Magnetic moments of Sm8NiZn3 (P63mc)

The starting structure is that of Ho8CoIn3 (P63mc), with Ho replaced by Sm, Co replaced by Ni, and In replaced by Zn.

Method
VASP relaxed the atoms and the lattice in PBE, with PBE PAW potentials (Ni_pv, Zn, Sm_3), a 520 eV cutoff, Gaussian smearing of 0.1 eV and 3×3×4 k-points along the computed cell's own vectors. The spins are collinear and spin–orbit coupling is left out, so no moment has an orbital part. An atom's moment is the part within a sphere round it, so the atoms' moments needn't add up to the cell's.

Computing times, on virtual CPUs of a shared Intel Xeon server
Method | k-points | Work | Runs | Total CPU time
PBE (VASP) | 3×3×4 | 1 cell of 24 atoms, relaxed | 4 | 3.6 h
A total includes any relaxation, mostly from another method's geometry, and further runs for band edges, spin states, other properties or references, whose cells and meshes can differ.

The 4f electrons of Sm are frozen in the core, as in Sm³⁺, so no computed moment includes theirs. By Hund's rules the free ion has 0.71 μB, from spin and orbit together, and a crystal's field can lower that. The PBE formation energy is against the pure elements, each relaxed by the same method, and has no fitted corrections. In a test on known compounds, such values lay typically 0.05 eV per atom from measured enthalpies, and over 0.18 in one case of ten. It doesn't show whether the crystal is stable against other compounds.

Structure
The crystal is hexagonal (P63mc). Its 24-atom cell in extended XYZ format, in Å:
24
Lattice="10.2642 0 0 -5.1321 8.889 0 0 0 7.0235" pbc="T T T"
Ni 0 5.926 5.43
Ni 5.132 2.963 1.919
Zn 2.586 7.419 1.817
Zn -2.586 7.419 1.817
Zn 0 2.94 1.817
Zn 2.546 1.47 5.329
Zn 7.719 1.47 5.329
Zn 5.132 5.95 5.329
Sm -2.018 4.761 0.069
Sm 2.018 4.761 0.069
Sm 0 8.257 0.069
Sm 7.15 4.128 3.581
Sm 3.114 4.128 3.581
Sm 5.132 0.632 3.581
Sm 2.605 1.504 1.428
Sm 7.659 1.504 1.428
Sm 5.132 5.881 1.428
Sm 2.527 7.385 4.939
Sm -2.527 7.385 4.939
Sm 0 3.008 4.939
Sm 0 5.926 2.751
Sm 5.132 2.963 6.263
Sm 0 0 7.015
Sm 0 0 3.504

Spin moments in μB, without the 4f electrons of Sm, in the same order of atoms:
PBE: 0.00 0.00 0.00 0.00 0.00 0.00 0.00 0.00 0.00 0.00 0.00 0.00 0.00 0.00 0.00 0.00 0.00 0.00 0.00 0.00 0.00 0.00 0.00 0.00

Results
Property | Method and value
Net spin moment of the 24-atom cell, without the 4f electrons of Sm | PBE gives 0.00 μB
Formation energy | PBE gives −0.217 eV/atom
Volume | PBE gives 26.70 Å³ per atom

In PBE the state given has no atom with a moment of 0.1 μB or more, and no gap or one of under 0.1 eV. Its spins started with sizes of 1.5 μB on Ni. The crystal was first relaxed from a start with parallel spins, and one other pattern of signs was then tried at that geometry. That ended with much the same moments as the first. An order that wasn't tried may lie lower. The relaxation kept the symmetry of the atoms and their starting spins. Any distortions of under 0.02 Å were then averaged out.